CsTlSnF6 (P3m1)

CsTlSnF6 was derived from Tl2SnF6 (P-3m1) by replacing 50% of the Tl by Cs in an ordered pattern.

PBE: plane-wave DFT (our DFT code), gave the structure
HSE06@PBE: hybrid DFT (GPAW), at the PBE geometry
r2SCAN: meta-GGA DFT (our DFT code), at the PBE geometry
LDA: plane-wave DFT (VASP), at the PBE geometry

Computing times, on virtual CPUs of a shared Intel Xeon (Granite Rapids) server
Method | k-points | One run
PBE (our DFT code) | 5×5×5 | 42 s on 1 CPU
LDA (VASP) | 5×5×5 | not given
r2SCAN (our DFT code) | 5×5×5 | 43 s on 1 CPU
HSE06@PBE (GPAW) | 3×3×3 | not given
One run is the wall time to compute the 9-atom cell from scratch, at fixed geometry with those k-points, plus any analysis of its bands, orbitals and charges, which differs between methods.

The HSE06@PBE k-mesh misses a band edge, which was reached by a step of 0.09 eV along the PBE bands. Spin-orbit coupling is left out of the properties listed below, though the crystal holds Tl.

The crystal is trigonal (P3m1). Its primitive cell in extended XYZ format, in Å:
9
Lattice="6.3397 0 0 -3.1699 5.4904 0 0 0 5.5947" pbc="T T T"
F 4.9 0.831 4.334
F 3.17 3.827 4.334
F 1.44 0.831 4.334
F -1.728 4.658 0.976
F 0 1.665 0.976
F 1.728 4.658 0.976
Sn 0 0 5.444
Cs 3.17 1.83 1.968
Tl 0 3.66 4.631

Sn has 6 F at 2.00 to 2.01 Å.

Property | Method and value
Band gap (eV) | PBE gives 4.96, HSE06@PBE gives 6.32, r2SCAN gives 5.52, LDA gives 4.76
Formation energy (eV/atom) | PBE gives −2.505
Volume per atom (Å³) | PBE gives 21.64
Bulk modulus (GPa) | PBE gives 9
Harmonic-mean electron mass (m_e) | LDA gives 1.436
Long-wavelength refractive index | PBE gives 1.52, r2SCAN gives 1.49, LDA gives 1.52
Shear modulus (GPa) | PBE gives 6

In PBE the gap is indirect; the valence edge is mainly Tl s and F p; the conduction edge is mainly Tl p, Sn s and F p. The machine-learned potential PET-MAD-S 1.6 has no result, as it relaxes the crystal to another structure.

At 0 K, PBE finds a vibration that is very soft or unstable.